Relaxed structures: TiRu

One point defect at a time was put into TiRu: Ti vacancy; Ru vacancy; N interstitial. The perfect cell has 32 atoms. Its lattice was held, and the atoms relaxed.

A neutral Ti vacancy in TiRu (Pm-3m), 32-atom cell, relaxed in PBE (Quantum ESPRESSO):
{"group": "Fm-3m", "cell": {"a": 12.322}, "sites": [["Ru", "32f", 0.1242, 0.1242, 0.3758], ["Ru", "32f", 0.1261, 0.1261, 0.1261], ["Ti", "4b", 0, 0, 0.5], ["Ti", "8c", 0.25, 0.25, 0.25], ["Ti", "24d", 0, 0.25, 0.25], ["Ti", "24e", 0, 0, 0.2435]]}

A neutral Ru vacancy in TiRu (Pm-3m), 32-atom cell, relaxed in PBE (Quantum ESPRESSO):
{"group": "Fm-3m", "cell": {"a": 12.322}, "sites": [["Ru", "4b", 0, 0, 0.5], ["Ru", "8c", 0.25, 0.25, 0.25], ["Ru", "24d", 0, 0.25, 0.25], ["Ru", "24e", 0, 0, 0.2504], ["Ti", "32f", 0.1222, 0.1222, 0.1222], ["Ti", "32f", 0.1256, 0.1256, 0.3744]]}

A neutral N interstitial in TiRu (Pm-3m), 32-atom cell, relaxed in PBE (Quantum ESPRESSO):
{"group": "I4/mmm", "cell": {"a": 8.713, "c": 12.322}, "sites": [["N", "2a", 0, 0, 0], ["Ru", "4e", 0, 0, 0.1556], ["Ru", "4e", 0, 0, 0.3821], ["Ru", "8g", 0, 0.5, 0.1234], ["Ru", "16m", 0.2494, 0.2494, 0.1258], ["Ti", "8i", 0, 0.2411, 0], ["Ti", "8j", 0, 0.2512, 0.5], ["Ti", "16n", 0, 0.253, 0.2535]]}
